Relaxed structures: Ni3ZnSi2

One point defect at a time was put into Ni3ZnSi2: Si vacancy; Zn-on-Si antisite; Zn vacancy. The perfect cell has 36 atoms. Its lattice was held, and the atoms relaxed.

A neutral Si vacancy in Ni3ZnSi2 (P6/mmm), 36-atom cell, relaxed in r2SCAN:
{"group": "R32", "cell": {"a": 8.519, "c": 22.092}, "sites": [["Ni", "18f", 0.0001, 0.1665, 0.9176], ["Ni", "18f", 0.0012, 0.1671, 0.2494], ["Ni", "18f", 0.0014, 0.1671, 0.4168], ["Si", "3b", 0, 0, 0.5], ["Si", "6c", 0, 0, 0.1656], ["Si", "6c", 0, 0, 0.333], ["Si", "9d", 0, 0.335, 0], ["Si", "9e", 0, 0.3357, 0.5], ["Zn", "18f", 0, 0.669, 0.0806]]}

A neutral Si vacancy in Ni3ZnSi2 (P6/mmm), 36-atom cell, relaxed in PBEsol:
{"group": "R32", "cell": {"a": 8.503, "c": 22.069}, "sites": [["Ni", "18f", 0.0001, 0.1661, 0.9179], ["Ni", "18f", 0.001, 0.167, 0.2494], ["Ni", "18f", 0.0012, 0.1671, 0.4168], ["Si", "3b", 0, 0, 0.5], ["Si", "6c", 0, 0, 0.1655], ["Si", "6c", 0, 0, 0.333], ["Si", "9d", 0, 0.3348, 0], ["Si", "9e", 0, 0.3362, 0.5], ["Zn", "18f", 0.0001, 0.6688, 0.0804]]}

A neutral Zn-on-Si antisite in Ni3ZnSi2 (P6/mmm), 36-atom cell, relaxed in r2SCAN:
{"group": "R32", "cell": {"a": 8.519, "c": 22.092}, "sites": [["Ni", "18f", 0.0007, 0.1697, 0.0866], ["Ni", "18f", 0.0011, 0.1663, 0.4159], ["Ni", "18f", 0.0017, 0.1676, 0.25], ["Si", "3b", 0, 0, 0.5], ["Si", "6c", 0, 0, 0.1671], ["Si", "6c", 0, 0, 0.3328], ["Si", "9d", 0, 0.3292, 0], ["Si", "9e", 0, 0.3277, 0.5], ["Zn", "3a", 0, 0, 0], ["Zn", "18f", 0.0005, 0.6688, 0.9171]]}

A neutral Zn-on-Si antisite in Ni3ZnSi2 (P6/mmm), 36-atom cell, relaxed in PBEsol:
{"group": "R32", "cell": {"a": 8.503, "c": 22.069}, "sites": [["Ni", "18f", 0.0006, 0.1694, 0.0867], ["Ni", "18f", 0.0009, 0.1664, 0.4159], ["Ni", "18f", 0.0015, 0.1676, 0.2502], ["Si", "3b", 0, 0, 0.5], ["Si", "6c", 0, 0, 0.1673], ["Si", "6c", 0, 0, 0.3329], ["Si", "9d", 0, 0.328, 0], ["Si", "9e", 0, 0.3282, 0.5], ["Zn", "3a", 0, 0, 0], ["Zn", "18f", 0.0005, 0.6685, 0.9169]]}

A neutral Zn vacancy in Ni3ZnSi2 (P6/mmm), 36-atom cell, relaxed in r2SCAN:
{"group": "R-3m", "cell": {"a": 8.519, "c": 22.092}, "sites": [["Ni", "9d", 0, 0.5, 0.5], ["Ni", "9e", 0, 0.5, 0], ["Ni", "18h", 0.0002, 0.5001, 0.164], ["Ni", "18h", 0.0006, 0.5003, 0.334], ["Si", "36i", 0.0035, 0.3279, 0.083], ["Zn", "3b", 0, 0, 0.5], ["Zn", "6c", 0, 0, 0.1658], ["Zn", "6c", 0, 0, 0.3325]]}

A neutral Zn vacancy in Ni3ZnSi2 (P6/mmm), 36-atom cell, relaxed in PBEsol:
{"group": "R-3m", "cell": {"a": 8.503, "c": 22.069}, "sites": [["Ni", "9d", 0, 0.5, 0.5], ["Ni", "9e", 0, 0.5, 0], ["Ni", "18h", 0.0002, 0.5001, 0.1642], ["Ni", "18h", 0.0002, 0.5001, 0.334], ["Si", "36i", 0.003, 0.3287, 0.083], ["Zn", "3b", 0, 0, 0.5], ["Zn", "6c", 0, 0, 0.1658], ["Zn", "6c", 0, 0, 0.3327]]}
